Computed properties of Cs4PdNiAs4 (C2/m)

The starting structure is that of Cs2PdBi2 (Cmcm), with Bi replaced by As and half of the Pd replaced by Ni in one ordered arrangement.

Method
The geometry is from PBEsol (VASP, 450 eV cutoff) under symmetry constraints. Single-point runs followed with the hybrid HSE06 (VASP). Values from the machine-learned potential PET-OMat-S follow a separate relaxation.

Computing times, on virtual CPUs of a shared server
Method | k-points | One run
PBEsol (VASP) | 4×4×4 | 3.5 min on 1 CPU
LAK (VASP) | 4×4×4 | 13 min on 2 CPUs
HSE06 (VASP) | 2×2×2 | 3.5 min on 4 CPUs
PET-OMat-S | n/a | under 1 s on 1 CPU
One run is the wall time to compute the 10-atom cell from scratch, at fixed geometry with those k-points, plus any analysis of its bands, orbitals and charges, which differs between methods.

The HSE06 k-mesh misses a band edge, which was reached by a step of 0.28 eV along the PBEsol bands. The properties listed below are for a state with no moment on Ni.

Structure
The crystal is monoclinic (C2/m). Its primitive cell in JSON:
{"lattice_angstrom": [[7.3654, -3.5091, 0.0795], [7.3654, 3.5091, 0.0795], [0.0762, 0.0, 6.1687]], "species": ["Ni", "As", "As", "As", "As", "Pd", "Cs", "Cs", "Cs", "Cs"], "fractional": [[0.0, 0.0, 0.5], [0.2683, 0.9236, 0.2664], [0.0764, 0.7317, 0.7336], [0.7317, 0.0764, 0.7336], [0.9236, 0.2683, 0.2664], [0.0, 0.0, 0.0], [0.4097, 0.4097, 0.247], [0.5903, 0.5903, 0.753], [0.7916, 0.7916, 0.2454], [0.2084, 0.2084, 0.7546]]}

Stability
At 0 K, PET-OMat-S finds no imaginary vibration in a supercell of 80 atoms.

Properties
Property | Method and value
Band gap (eV) | PBEsol gives 0.49, HSE06 gives 1.30
Formation energy (eV/atom) | PBEsol gives −0.478, PET-OMat-S gives −0.450
Volume per atom (Å³) | PBEsol gives 31.88, PET-OMat-S gives 34.64
Bulk modulus (GPa) | PET-OMat-S gives 15

In PBEsol the gap is indirect; the valence edge is mainly Ni d and Pd d.